Mg2CdS2Te (Cmc21)

This crystal was modelled from Mg2ZnS2Se (Cmc21) by replacing Se by Te, then replacing Zn by Cd.

Method
HSE06: hybrid DFT (VASP), gave the structure
r2SCAN: meta-GGA DFT (VASP), relaxed for itself
PET-OMat-S: machine-learned potential, relaxed for itself

Computing times, on virtual CPUs of a shared AMD EPYC server
Method | k-points | One run
HSE06 (VASP) | 3×3×3 | 5.4 min on 12 CPUs
r2SCAN (VASP) | 4×4×4 | 3.9 min on 4 CPUs
CAM-B3LYP (VASP) | 2×2×2 | 3 min on 4 CPUs
PET-OMat-S | n/a | under 1 s on 1 CPU
One run is the wall time to compute the 12-atom cell from scratch, at fixed geometry with those k-points, plus any analysis of its bands, orbitals and charges, which differs between methods. Semilocal runs correct the energies, forces and stresses of HSE06 (VASP) for a coarse k-mesh, and a single run's time leaves them out.

Spin-orbit coupling is left out of the properties listed below, though the crystal holds Te. The formation energy's elemental references include the S8 molecule. The HSE06 k-mesh is coarse, which can put its gap about 0.05 eV off.

Structure
The crystal is orthorhombic (Cmc21). Its primitive cell in extended XYZ format, in Å:
12
Lattice="6.3913 -3.6427 0 6.3913 3.6427 0 0 0 6.8355" pbc="T T T"
Mg 2.352 1.099 0.056
Mg 10.431 -1.099 3.474
Mg 10.431 1.099 0.056
Mg 2.352 -1.099 3.474
S 2.254 1.157 2.515
S 10.529 -1.157 5.933
S 10.529 1.157 2.515
S 2.254 -1.157 5.933
Cd 6.391 -1.425 3.184
Cd 6.391 1.425 6.602
Te 6.391 -1.337 6.01
Te 6.391 1.337 2.592

Stability
At 0 K, PET-OMat-S finds no imaginary vibration in a supercell of 24 atoms.

Properties
Band gap (eV): HSE06 gives 3.10, r2SCAN gives 2.75
Formation energy (eV/atom): HSE06 gives −1.150, r2SCAN gives −1.213, PET-OMat-S gives −1.025
Volume per atom (Å³): HSE06 gives 26.52, r2SCAN gives 26.48, PET-OMat-S gives 27.12
Bulk modulus (GPa): PET-OMat-S gives 47

CAM-B3LYP typically makes a semiconductor's gap 2.5 eV too wide. The hybrid CAM-B3LYP in the program VASP disagrees on the band gap, giving 5.74 eV.